Trigonal ZrTaW4N6 from first principles

ZrTaW4N6 was built from ZrTaNb4N6 (P3m1; itself made from NbN by substitution) by replacing Nb by W.

Method
The geometry is from PBEsol (VASP, 520 eV cutoff) under symmetry constraints. Values from the machine-learned potential SevenNet-l3i5 follow a separate relaxation.

Computing times, on virtual CPUs of a shared server
Method | k-points | One run
PBEsol (VASP) | 13×13×2 | not given
r2SCAN (GPAW) | 13×13×2 | 5.2 min on 8 CPUs
SevenNet-l3i5 | n/a | 1.6 s on 1 CPU
One run is the wall time to compute the 12-atom cell from scratch, at fixed geometry with those k-points, plus any analysis of its bands, orbitals and charges, which differs between methods.

The density of states is a broadened average over interpolated bands, and can be 20% or more from the value at the Fermi level itself.

Structure
The crystal is trigonal (P3m1). Its primitive cell in POSCAR format:
ZrTaW4N6
1.0
-1.4626 2.5333 0
-1.4626 -2.5333 0
0 0 16.812
N Zr W Ta
6 1 4 1
Direct
0 0 0.1781
0 0 0.9894
0 0 0.4996
0 0 0.3366
0 0 0.8314
0 0 0.6638
0.3333 0.6667 0.0839
0.6667 0.3333 0.2519
0.6667 0.3333 0.5855
0.3333 0.6667 0.4179
0.6667 0.3333 0.9147
0.3333 0.6667 0.7472

Stability
At 0 K, SevenNet-l3i5 finds it unstable, with imaginary vibration at the zone centre (down to 117i cm⁻¹).

Properties
Formation energy (eV/atom): PBEsol gives −0.573, SevenNet-l3i5 gives −0.408
Volume per atom (Å³): PBEsol gives 10.38, SevenNet-l3i5 gives 10.82
Density of states within 0.4 eV of E_F (states/eV per atom): PBEsol gives 0.43

It has no band gap in PBEsol, and the states at the Fermi level are mainly W d. All-electron PBE in the program Elk has no result, as it failed a test of convergence.